Orthorhombic BaYLiSe3 from first principles

This crystal was derived from BaYAgSe3 (Cmcm) by replacing Ag by Li.

How was it computed?
The geometry is from r2SCAN (VASP, 520 eV cutoff) under symmetry constraints. Single-point runs followed with G0W0@r2SCAN (VASP). Values from PBEsol (GPAW) follow a separate relaxation.

Computing times, on virtual CPUs of a shared Intel Xeon server
Method | k-points | One run
r2SCAN (VASP) | 7×7×3 | not given
r2SCAN (GPAW) | 7×7×3 | 10 min on 8 CPUs
PBEsol (GPAW) | 7×7×3 | 4.8 min on 4 CPUs
HSE06 (VASP) | 4×4×2 | not given
G0W0@r2SCAN (VASP) | 3×3×1 | not given
evGW0@r2SCAN (VASP) | 3×3×1 | not given
One run is the wall time to compute the 12-atom cell from scratch, at fixed geometry with those k-points, plus any analysis of its bands, orbitals and charges, which differs between methods.

The G0W0@r2SCAN k-mesh misses a band edge, which was reached by a step of 0.14 eV along the r2SCAN bands.

Where are the atoms?
The crystal is orthorhombic, Cmcm (No. 63), with a = 4.253 Å, b = 14.029 Å, c = 10.708 Å. Its sites are Se 4c (0, 0.0692, 3/4), 8f (0, 0.6324, 0.0599); Y 4a (0, 0, 0); Li 4c (0, 0.5279, 1/4); Ba 4c (0, 0.2533, 1/4). Ba has 8 Se at 3.28 to 3.69 Å; Li has 4 Se at 2.51 to 2.52 Å; Y has 6 Se at 2.85 to 2.89 Å.

What is known of its stability?
At 0 K, the machine-learned potential MACE-MPA-0 finds no imaginary vibration in a supercell of 48 atoms.

What does the calculation predict?
Property | Method and value
Band gap (eV) | r2SCAN gives 1.91, G0W0@r2SCAN gives 2.78, PBEsol gives 1.33
Formation energy (eV/atom) | r2SCAN gives −2.141, PBEsol gives −1.850
Volume per atom (Å³) | r2SCAN gives 26.62, PBEsol gives 25.62
Harmonic-mean electron mass (m_e) | r2SCAN gives 0.476, PBEsol gives 0.444
Harmonic-mean hole mass (m_e) | r2SCAN gives 0.51, PBEsol gives 0.48

In r2SCAN the gap is indirect; the valence edge is mainly Se p; the conduction edge is mainly Y d. The self-consistent evGW0@r2SCAN in the program VASP gives a band gap of 2.86 eV.